Relaxed structures: TaSi2

Biaxial strain was applied to TaSi2 in the (11-20) plane. Positive strain is tensile. The atoms and the rest of the lattice relaxed, so that the only stress is the imposed one.

TaSi2 (P6422), -0.75% biaxial strain in the (11-20) plane, relaxed in PBEsol (VASP):
{"group": "C222", "cell": {"a": 4.781, "b": 8.191, "c": 6.506}, "sites": [["Si", "4g", 0, 0.1592, 0], ["Si", "8l", 0.2383, 0.0798, 0.3331], ["Ta", "2b", 0, 0.5, 0], ["Ta", "4k", 0.25, 0.25, 0.6672]]}

TaSi2 (P6422), -1.5% biaxial strain in the (11-20) plane, relaxed in PBEsol (VASP):
{"group": "C222", "cell": {"a": 4.798, "b": 8.129, "c": 6.457}, "sites": [["Si", "4g", 0, 0.1591, 0], ["Si", "8l", 0.2377, 0.08, 0.3329], ["Ta", "2b", 0, 0.5, 0], ["Ta", "4k", 0.25, 0.25, 0.6676]]}

TaSi2 (P6422), -2.25% biaxial strain in the (11-20) plane, relaxed in PBEsol (VASP):
{"group": "C222", "cell": {"a": 4.816, "b": 8.067, "c": 6.407}, "sites": [["Si", "4g", 0, 0.1591, 0], ["Si", "8l", 0.2371, 0.0802, 0.3326], ["Ta", "2b", 0, 0.5, 0], ["Ta", "4k", 0.25, 0.25, 0.6681]]}

TaSi2 (P6422), -2.25% biaxial strain in the (11-20) plane, other dimensions held, relaxed in PBEsol (VASP):
{"group": "C222", "cell": {"a": 4.765, "b": 8.067, "c": 6.407}, "sites": [["Si", "4g", 0, 0.1591, 0], ["Si", "8l", 0.2377, 0.0801, 0.3328], ["Ta", "2b", 0, 0.5, 0], ["Ta", "4k", 0.25, 0.25, 0.6677]]}
